Relaxed structures: GeSi3C6

Biaxial strain was applied to GeSi3C6 in the (001) plane. Positive strain is tensile. Indices refer to the conventional cell of the ordered crystal (Cm). The atoms and the rest of the lattice relaxed, so that the only stress is the imposed one.

GeSi3C6 (Cm), -2% biaxial strain in the (001) plane, relaxed in PBE (Quantum ESPRESSO):
{"group": "Cm", "cell": {"a": 16.56, "b": 2.765, "c": 4.33, "beta": 103.89}, "sites": [["C", "2a", 0.2302, 0, 0.2898], ["C", "2a", 0.3042, 0, 0.5772], ["C", "2a", 0.3123, 0.5, 0.7902], ["C", "2a", 0.3937, 0.5, 0.0735], ["C", "2a", 0.4708, 0.5, 0.9384], ["C", "2a", 0.4793, 0, 0.7491], ["Ge", "2a", 0.0981, 0, 0.2526], ["Si", "2a", 0.0906, 0.5, 0.7055], ["Si", "2a", 0.2252, 0.5, 0.0092], ["Si", "2a", 0.3955, 0, 0.3645]]}

GeSi3C6 (Cm), -1% biaxial strain in the (001) plane, relaxed in PBE (Quantum ESPRESSO):
{"group": "Cm", "cell": {"a": 16.728, "b": 2.793, "c": 4.302, "beta": 104.05}, "sites": [["C", "2a", 0.2303, 0, 0.2879], ["C", "2a", 0.3043, 0, 0.5753], ["C", "2a", 0.3126, 0.5, 0.7905], ["C", "2a", 0.3938, 0.5, 0.074], ["C", "2a", 0.4707, 0.5, 0.9397], ["C", "2a", 0.4792, 0, 0.7492], ["Ge", "2a", 0.0983, 0, 0.2548], ["Si", "2a", 0.0901, 0.5, 0.7069], ["Si", "2a", 0.2251, 0.5, 0.0075], ["Si", "2a", 0.3955, 0, 0.3641]]}

GeSi3C6 (Cm), +1% biaxial strain in the (001) plane, relaxed in PBE (Quantum ESPRESSO):
{"group": "Cm", "cell": {"a": 17.066, "b": 2.849, "c": 4.252, "beta": 104.3}, "sites": [["C", "2a", 0.231, 0, 0.2846], ["C", "2a", 0.3046, 0, 0.572], ["C", "2a", 0.3131, 0.5, 0.7912], ["C", "2a", 0.394, 0.5, 0.0748], ["C", "2a", 0.4704, 0.5, 0.9419], ["C", "2a", 0.4789, 0, 0.7491], ["Ge", "2a", 0.0983, 0, 0.258], ["Si", "2a", 0.0892, 0.5, 0.7104], ["Si", "2a", 0.225, 0.5, 0.0047], ["Si", "2a", 0.3955, 0, 0.3633]]}

GeSi3C6 (Cm), +2% biaxial strain in the (001) plane, relaxed in PBE (Quantum ESPRESSO):
{"group": "Cm", "cell": {"a": 17.205, "b": 2.878, "c": 4.23, "beta": 104.03}, "sites": [["C", "2a", 0.2315, 0, 0.1801], ["C", "2a", 0.3048, 0, 0.0391], ["C", "2a", 0.3133, 0.5, 0.8351], ["C", "2a", 0.394, 0.5, 0.7127], ["C", "2a", 0.4701, 0.5, 0.9972], ["C", "2a", 0.4788, 0, 0.2084], ["Ge", "2a", 0.0982, 0, 0.9376], ["Si", "2a", 0.0888, 0.5, 0.4653], ["Si", "2a", 0.225, 0.5, 0.4465], ["Si", "2a", 0.3955, 0, 0.4279]]}

GeSi3C6 (Cm), +2% biaxial strain in the (001) plane, other dimensions held, relaxed in PBE (Quantum ESPRESSO):
{"group": "Cm", "cell": {"a": 17.225, "b": 2.878, "c": 4.281, "beta": 104.32}, "sites": [["C", "2a", 0.2323, 0, 0.1814], ["C", "2a", 0.3049, 0, 0.0385], ["C", "2a", 0.3132, 0.5, 0.8351], ["C", "2a", 0.3939, 0.5, 0.7132], ["C", "2a", 0.4699, 0.5, 0.9978], ["C", "2a", 0.4786, 0, 0.2083], ["Ge", "2a", 0.0973, 0, 0.9363], ["Si", "2a", 0.089, 0.5, 0.4658], ["Si", "2a", 0.2253, 0.5, 0.445], ["Si", "2a", 0.3955, 0, 0.4286]]}
